Crystal record: LaYCuZn (F-43m)

LaYCuZn was derived from LaYAgZn (F-43m) by replacing Ag by Cu.

Structure relaxed by PBEsol in our DFT code. Relaxed separately: the hybrid HSE06 (our DFT code).

Computing times, on virtual CPUs of a shared AMD EPYC server
Method | k-points | One run
PBEsol (our DFT code) | 8×8×8 | 16 s on 1 CPU
r2SCAN (our DFT code) | 8×8×8 | 33 s on 1 CPU
HSE06 (our DFT code) | 7×7×7 | 32 s on 4 CPUs
One run is the wall time to compute the 4-atom cell from scratch, at fixed geometry with those k-points, plus any analysis of its bands, orbitals and charges, which differs between methods.

The plasma energy is the unscreened one, from the bands' slopes on the Fermi surface, which was sampled on a fine grid of its own, and not on the k-mesh. It is not the plasmon's energy, which is shifted by transitions between bands. Among metals that have been measured, Drude fits to optical data mostly come within 10% of such values for simple and noble metals. They are up to about 40% lower for transition metals and their compounds, and lower still for strongly correlated ones. The product ρλ of resistivity and mean free path follows from the Fermi surface alone, which was sampled on a fine grid of its own, and not on the k-mesh. It assumes one mean free path λ for all electrons, and gives neither ρ nor λ by itself. The smaller it is, the less resistivity a thin film's or wire's surfaces add. As a guide to real films it is rough: among metals that have been measured, fits to resistivity against thickness match it for some, and are larger for most, at times tenfold. HSE06 tends to make a metal's bands too wide and its moments too large, so a GGA is often nearer to measurement.

The crystal is cubic (F-43m). Its primitive cell in POSCAR format:
LaYCuZn
1.0
0 3.569 3.569
3.569 0 3.569
3.569 3.569 0
Zn Y Cu La
1 1 1 1
Direct
0.25 0.25 0.25
0.5 0.5 0.5
0.75 0.75 0.75
0 0 0

Method | Formation energy (eV/atom) | Volume per atom (Å³) | Drude plasma energy (mean over directions), in eV | Resistivity times mean free path, ρλ (mean over directions), in 10⁻¹⁶ Ω m²
PBEsol | −0.195 | 22.73 | 3.95 | 13.4
HSE06 | −0.255 | 24.26 | n/a | n/a

It has no band gap in PBEsol, and the states at the Fermi level are mainly La d and Y d. It has none in HSE06 either.

At 0 K, PBEsol finds an imaginary vibration in a supercell of 32 atoms, which may only come from too few k-points, though SOGGA in the program VASP finds no imaginary vibration at the zone centre.